Computed properties of Ta2Nb4Mo5W (Cm)

Ta2Nb4Mo5W was derived from TaNb2Mo3 (P2/m; itself made from Nb by substitution) by replacing 16.7% of the Mo by W in an ordered pattern.

r2SCAN: meta-GGA DFT (our DFT code), gave the structure
HSE06: hybrid DFT (our DFT code), relaxed for itself
PBEsol: plane-wave DFT (our DFT code), relaxed for itself

Computing times, on virtual CPUs of a shared AMD EPYC server
Method | k-points | One run
r2SCAN (our DFT code) | 7×7×4 | 2.5 min on 1 CPU
PBEsol (our DFT code) | 7×7×4 | 2 min on 1 CPU
TM (VASP) | 7×7×4 | not given
HSE06 (our DFT code) | 7×7×4 | 1.7 min on 8 CPUs
HSEsol (our DFT code) | 7×7×4 | 99 s on 8 CPUs
One run is the wall time to compute the 12-atom cell from scratch, at fixed geometry with those k-points, plus any analysis of its bands, orbitals and charges, which differs between methods.

HSE06 tends to make a metal's bands too wide and its moments too large, so a GGA is often nearer to measurement. The density of states is a broadened average over interpolated bands, and can be 20% or more from the value at the Fermi level itself.

data_Ta2Nb4Mo5W
_symmetry_space_group_name_H-M 'Cm'
_symmetry_Int_Tables_number 8
_cell_length_a 5.626
_cell_length_b 8.997
_cell_length_c 8.371
_cell_angle_alpha 90
_cell_angle_beta 109.23
_cell_angle_gamma 90
loop_
_atom_site_label
_atom_site_fract_x
_atom_site_fract_y
_atom_site_fract_z
Nb1 0.4168 0.251 0.1664
Nb2 0.0846 0.25 0.8334
W1 0.3358 0 0.3337
Mo1 0.8352 0 0.3336
Mo2 0.0008 0 0.0001
Mo3 0.4992 0 0.0004
Mo4 0.6641 0 0.6664
Mo5 0.1651 0 0.666
Ta1 0.2486 0.2511 0.5001

At 0 K, r2SCAN finds no imaginary vibration at the zone centre.

Property | Method and value
Formation energy (eV/atom) | r2SCAN gives −0.082, HSE06 gives −0.082, PBEsol gives −0.086
Volume per atom (Å³) | r2SCAN gives 16.67, HSE06 gives 16.51, PBEsol gives 16.32
Bulk modulus (GPa) | PBEsol gives 240
Density of states within 0.4 eV of E_F (states/eV per atom) | r2SCAN gives 0.72, HSE06 gives 0.62, PBEsol gives 0.71
Shear modulus (GPa) | PBEsol gives 83
Debye temperature from elasticity (K) | PBEsol gives 349

It has no band gap in r2SCAN, and the states at the Fermi level are mainly Mo d and Nb d. It has none in HSE06 or HSEsol either. The machine-learned potential SevenNet-l3i5 disagrees on the shear modulus, giving 44 GPa.